ZnHg2S3 (Cc)

This crystal was modelled from CdHg2S3 (Cc) by replacing Cd by Zn.

Structure relaxed by r2SCAN in the program VASP. Also run on that structure: the hybrid HSE06 (VASP). Relaxed separately: PBEsol (VASP).

Computing times, on virtual CPUs of a shared Intel Xeon server
Method | k-points | One run
r2SCAN (VASP) | 4×4×4 | not given
PBEsol (VASP) | 4×4×4 | not given
MS2 (GPAW) | 4×4×4 | 18 min on 8 CPUs
r2SCAN0 (VASP) | 3×3×2 | not given
HSE06 (VASP) | 3×3×2 | not given
One run is the wall time to compute the 12-atom cell from scratch, at fixed geometry with those k-points, plus any analysis of its bands, orbitals and charges, which differs between methods.

Spin-orbit coupling is left out of the properties listed below, though the crystal holds Hg. The formation energy's elemental references include the S8 molecule. Optical values are for the mean permittivity over polarisations, from direct transitions, broadened by 0.1 eV or more, and lack excitons, local fields and phonons. They have a k-mesh of their own (6×6×6), which can leave them a few per cent off. For HSE06 they come from the transitions of r2SCAN, all moved by the difference between the direct gaps, which can jump by a few tenths of an eV where that gap changes its k-point or its bands. The onset of absorption is not the band gap. In tests on known crystals, it was typically 23% too low in PBEsol and 8% too low in r2SCAN, but 9% too high with the hybrid HSE06. In tests on transparent crystals, the index at 589 nm was typically 11% too high in PBEsol and 6% too high in r2SCAN, and 3 or 4% off with the hybrid HSE06.

The crystal is monoclinic (Cc). Its primitive cell in POSCAR format:
ZnHg2S3
1.0
3.5085 -6.1203 0.0197
3.5085 6.1203 0.0197
-2.3105 0 6.6009
S Zn Hg
6 2 4
Direct
0.8551 0.3818 0.8876
0.3818 0.8551 0.3876
0.6812 0.5408 0.3548
0.5408 0.6812 0.8548
0.0621 0.2328 0.387
0.2328 0.0621 0.887
0.5784 0.4192 0.9987
0.4192 0.5784 0.4987
0.9126 0.0812 0.9991
0.0812 0.9126 0.4991
0.7468 0.2608 0.5007
0.2608 0.7468 0.0007

Property | r2SCAN | HSE06 | PBEsol
Band gap (eV) | 0.55 | 1.19 | 0.15
Formation energy (eV/atom) | −0.449 | n/a | −0.379
Volume per atom (Å³) | 23.67 | n/a | 23.16
Onset of strong absorption (10 per μm), in eV | 2.27 | 2.66 | 1.96
Reflectance at 589 nm (%) | 24.7 | 21.9 | 28.6
Refractive index at 589 nm | 2.92 | 2.72 | 3.19

In r2SCAN the gap is direct; the valence edge is mainly S p and Hg d; the conduction edge is mainly Hg s and S s. r2SCAN0 typically makes a semiconductor's gap 0.7 eV too wide. The hybrid r2SCAN0 in the program VASP disagrees on the band gap, giving 1.98 eV.

At 0 K, the machine-learned potential SevenNet-0 finds no imaginary vibration at the zone centre.